Magnetic moments of Ba2MgFe4Sn4 (Cmcm)

The starting structure is that of Ba2MgIr4Ge4 (Cmcm), with Ir replaced by Fe, and Ge replaced by Sn.

Method
VASP relaxed the atoms and the lattice in PBE, with PBE PAW potentials (Mg, Fe_pv, Sn_d, Ba_sv_GW), a 520 eV cutoff, Gaussian smearing of 0.1 eV and 4×4×2 k-points along the computed cell's own vectors. The spins are collinear and spin–orbit coupling is left out, so no moment has an orbital part. An atom's moment is the part within a sphere round it, so the atoms' moments needn't add up to the cell's. In a test, such moments on V to Ni lay typically 0.2 to 0.4 μB from measured ordered moments. In a test, a search of spin orders like the one below ended with antiparallel spins for three in four known antiferromagnets, and with parallel ones for seven in eight ferromagnets.

Computing times, on virtual CPUs of a shared Intel Xeon server
Method | k-points | Work | Runs | Total CPU time
PBE (VASP) | 4×4×2 | 1 cell of 22 atoms, relaxed | 4 | 8.3 h
A total includes any relaxation, mostly from another method's geometry, and further runs for band edges, spin states, other properties or references, whose cells and meshes can differ.

The PBE formation energy is against the pure elements, each relaxed by the same method, and has no fitted corrections. In a test on known compounds, such values lay typically 0.05 eV per atom from measured enthalpies, and over 0.18 in one case of ten. It doesn't show whether the crystal is stable against other compounds.

Results
Net spin moment of the 22-atom cell: PBE gives 18.82 μB
Formation energy: PBE gives −0.174 eV/atom
Volume: PBE gives 24.23 Å³ per atom

In PBE the state given has parallel spins, and no gap or one of under 0.1 eV. Its spins started with sizes of 3 μB on Fe. The crystal was first relaxed from a start with parallel spins, and two other patterns of signs were then tried at that geometry. The first state is the one given. The nearest other had antiparallel spins that cancel, and lay 5 meV per atom of Fe above it. So small a difference leaves the true order open. The relaxation kept the symmetry of the atoms and their starting spins. Any distortions of under 0.02 Å were then averaged out.

Structure
The crystal is orthorhombic, Cmcm (No. 63), with a = 11.661 Å, b = 7.438 Å, c = 12.295 Å. These and the sites are of the conventional cell, and the computed one has 22 atoms.

Element | Site | Position | Spin moment in PBE (μB)
Mg | 4c | 0, 0.0272, 1/4 | 0.00
Fe | 8g | 0.1032, 0.4070, 1/4 | 2.39
Fe | 8f | 0, 0.6506, 0.1533 | 2.44
Sn | 8g | 0.2981, 0.2327, 1/4 | −0.10
Sn | 8f | 0, 0.3133, 0.0638 | −0.07
Ba | 8e | 0.2123, 0, 0 | 0.00